Computed properties of Sr3AsCl3 (Pm-3m)

This crystal was built from Ca3PF3 (Pm-3m; itself made from Mg3NF3 by substitution) by replacing F by Cl, then replacing Ca by Sr, then replacing P by As.

Quantum ESPRESSO relaxed the cell in PBEsol, with GBRV 1.5 ultrasoft PBEsol pseudopotentials, cutoffs of 40 Ry for the orbitals and 320 Ry for the density, and Gaussian smearing of 0.02 eV. That geometry also served for the hybrid HSE03 (VASP). A copy was also relaxed with the machine-learned potential PET-OMat-S+D3(BJ).

Computing times, on virtual CPUs of a shared server
Method | k-points | One run
PBEsol (Quantum ESPRESSO) | 4×4×4 | 2 min on 1 CPU
HSE03 (VASP) | 2×2×2 | not given
PET-OMat-S+D3(BJ) | n/a | under 1 s on 1 CPU
One run is the wall time to compute the 7-atom cell from scratch, at fixed geometry with those k-points, plus any analysis of its bands, orbitals and charges, which differs between methods.

The crystal is cubic (Pm-3m). Its primitive cell in extended XYZ format, in Å:
7
Lattice="6.0169 0 0 0 6.0169 0 0 0 6.0169" pbc="T T T"
Cl 0 3.008 0
Cl 0 0 3.008
Cl 3.008 0 0
As 3.008 3.008 3.008
Sr 3.008 0 3.008
Sr 3.008 3.008 0
Sr 0 3.008 3.008

Sr has 2 As at 3.01 and 4 Cl at 3.01 Å.

At 0 K, PBEsol finds no imaginary vibration at the zone centre.

Band gap (eV): PBEsol gives 1.49, HSE03 gives 2.13
Formation energy (eV/atom): PBEsol gives −2.086, PET-OMat-S+D3(BJ) gives −2.233
Volume per atom (Å³): PBEsol gives 31.12, PET-OMat-S+D3(BJ) gives 31.64
Mean static permittivity: PBEsol gives 10.4
Bulk modulus (GPa): PBEsol gives 35, PET-OMat-S+D3(BJ) gives 35
Harmonic-mean electron mass (m_e): PBEsol gives 0.407
Harmonic-mean hole mass (m_e): PBEsol gives 0.36
Mean electronic permittivity: PBEsol gives 4.52
Shear modulus (GPa): PBEsol gives 22, PET-OMat-S+D3(BJ) gives 23
Debye temperature from elasticity (K): PBEsol gives 270, PET-OMat-S+D3(BJ) gives 272

In PBEsol the gap is direct; the valence edge is mainly As p; the conduction edge is mainly Sr d.